Relaxed structures: NBrCl

Biaxial strain was applied to NBrCl in the (100) plane. Positive strain is tensile. Indices refer to the conventional cell of the ordered crystal (P-1). The atoms and the rest of the lattice relaxed, so that the only stress is the imposed one.

NBrCl (P-1), relaxed in rVV10 (our DFT code):
{"group": "P-1", "cell": {"a": 3.92, "b": 6.364, "c": 6.955, "alpha": 67.24, "beta": 83.57, "gamma": 89.45}, "sites": [["Br", "1c", 0, 0.5, 0], ["Br", "1h", 0.5, 0.5, 0.5], ["Cl", "2i", 0.2581, 0.2393, 0.8494], ["N", "2i", 0.108, 0.0149, 0.4374]]}

NBrCl (P-1), +0.8% biaxial strain in the (100) plane, relaxed in HSE06+D3 (VASP):
{"group": "P-1", "cell": {"a": 4.124, "b": 6.709, "c": 7.222, "alpha": 68.33, "beta": 77.31, "gamma": 89.02}, "sites": [["Br", "1c", 0, 0.5, 0], ["Br", "1h", 0.5, 0.5, 0.5], ["Cl", "2i", 0.2529, 0.2668, 0.8397], ["N", "2i", 0.108, 0.0184, 0.4344]]}

NBrCl (P-1), +0.8% biaxial strain in the (100) plane, relaxed in rVV10 (our DFT code):
{"group": "P-1", "cell": {"a": 3.9, "b": 6.415, "c": 7.01, "alpha": 67.25, "beta": 83.06, "gamma": 89.36}, "sites": [["Br", "1c", 0, 0.5, 0], ["Br", "1h", 0.5, 0.5, 0.5], ["Cl", "2i", 0.2569, 0.2415, 0.8484], ["N", "2i", 0.1079, 0.0147, 0.4369]]}

NBrCl (P-1), +0.8% biaxial strain in the (100) plane, relaxed in r2SCAN+D3(BJ) (our DFT code):
{"group": "P-1", "cell": {"a": 3.944, "b": 6.593, "c": 6.941, "alpha": 67.83, "beta": 81.57, "gamma": 89.1}, "sites": [["Br", "1c", 0, 0.5, 0], ["Br", "1h", 0.5, 0.5, 0.5], ["Cl", "2i", 0.2537, 0.254, 0.8449], ["N", "2i", 0.109, 0.0137, 0.4373]]}

NBrCl (P-1), +1.6% biaxial strain in the (100) plane, relaxed in HSE06+D3 (VASP):
{"group": "P-1", "cell": {"a": 4.103, "b": 6.762, "c": 7.283, "alpha": 68.36, "beta": 76.61, "gamma": 89.41}, "sites": [["Br", "1c", 0, 0.5, 0], ["Br", "1h", 0.5, 0.5, 0.5], ["Cl", "2i", 0.25, 0.2686, 0.8396], ["N", "2i", 0.1124, 0.0151, 0.4366]]}

NBrCl (P-1), +1.6% biaxial strain in the (100) plane, relaxed in rVV10 (our DFT code):
{"group": "P-1", "cell": {"a": 3.882, "b": 6.465, "c": 7.065, "alpha": 67.24, "beta": 82.53, "gamma": 89.3}, "sites": [["Br", "1c", 0, 0.5, 0], ["Br", "1h", 0.5, 0.5, 0.5], ["Cl", "2i", 0.2555, 0.2437, 0.8475], ["N", "2i", 0.1078, 0.0146, 0.4364]]}

NBrCl (P-1), +1.6% biaxial strain in the (100) plane, relaxed in r2SCAN+D3(BJ) (our DFT code):
{"group": "P-1", "cell": {"a": 3.926, "b": 6.645, "c": 6.997, "alpha": 67.83, "beta": 81.12, "gamma": 89.19}, "sites": [["Br", "1c", 0, 0.5, 0], ["Br", "1h", 0.5, 0.5, 0.5], ["Cl", "2i", 0.2519, 0.2564, 0.8441], ["N", "2i", 0.1071, 0.0126, 0.436]]}

NBrCl (P-1), +2.4% biaxial strain in the (100) plane, relaxed in HSE06+D3 (VASP):
{"group": "P-1", "cell": {"a": 4.095, "b": 6.815, "c": 7.345, "alpha": 68.39, "beta": 76.01, "gamma": 89.67}, "sites": [["Br", "1c", 0, 0.5, 0], ["Br", "1h", 0.5, 0.5, 0.5], ["Cl", "2i", 0.248, 0.2707, 0.8393], ["N", "2i", 0.1108, 0.0133, 0.4354]]}

NBrCl (P-1), +2.4% biaxial strain in the (100) plane, relaxed in rVV10 (our DFT code):
{"group": "P-1", "cell": {"a": 3.868, "b": 6.516, "c": 7.121, "alpha": 67.24, "beta": 81.99, "gamma": 89.29}, "sites": [["Br", "1c", 0, 0.5, 0], ["Br", "1h", 0.5, 0.5, 0.5], ["Cl", "2i", 0.2539, 0.2459, 0.8466], ["N", "2i", 0.1077, 0.0144, 0.436]]}

NBrCl (P-1), +2.4% biaxial strain in the (100) plane, relaxed in r2SCAN+D3(BJ) (our DFT code):
{"group": "P-1", "cell": {"a": 3.916, "b": 6.697, "c": 7.053, "alpha": 67.83, "beta": 80.64, "gamma": 89.25}, "sites": [["Br", "1c", 0, 0.5, 0], ["Br", "1h", 0.5, 0.5, 0.5], ["Cl", "2i", 0.2499, 0.2588, 0.8432], ["N", "2i", 0.1068, 0.0125, 0.4356]]}

NBrCl (P-1), +2.4% biaxial strain in the (100) plane, other dimensions held, relaxed in HSE06+D3 (VASP):
{"group": "P-1", "cell": {"a": 4.145, "b": 6.815, "c": 7.334, "alpha": 68.34, "beta": 77.66, "gamma": 89.2}, "sites": [["Br", "1c", 0, 0.5, 0], ["Br", "1h", 0.5, 0.5, 0.5], ["Cl", "2i", 0.2481, 0.2759, 0.8351], ["N", "2i", 0.1093, 0.0153, 0.4374]]}

NBrCl (P-1), +2.4% biaxial strain in the (100) plane, other dimensions held, relaxed in rVV10 (our DFT code):
{"group": "P-1", "cell": {"a": 3.921, "b": 6.516, "c": 7.121, "alpha": 67.25, "beta": 83.42, "gamma": 89.43}, "sites": [["Br", "1c", 0, 0.5, 0], ["Br", "1h", 0.5, 0.5, 0.5], ["Cl", "2i", 0.2537, 0.2507, 0.8439], ["N", "2i", 0.1058, 0.0141, 0.4375]]}

NBrCl (P-1), +2.4% biaxial strain in the (100) plane, other dimensions held, relaxed in r2SCAN+D3(BJ) (our DFT code):
{"group": "P-1", "cell": {"a": 3.955, "b": 6.697, "c": 7.051, "alpha": 67.83, "beta": 81.87, "gamma": 89.16}, "sites": [["Br", "1c", 0, 0.5, 0], ["Br", "1h", 0.5, 0.5, 0.5], ["Cl", "2i", 0.2506, 0.2628, 0.8406], ["N", "2i", 0.1063, 0.0123, 0.4375]]}
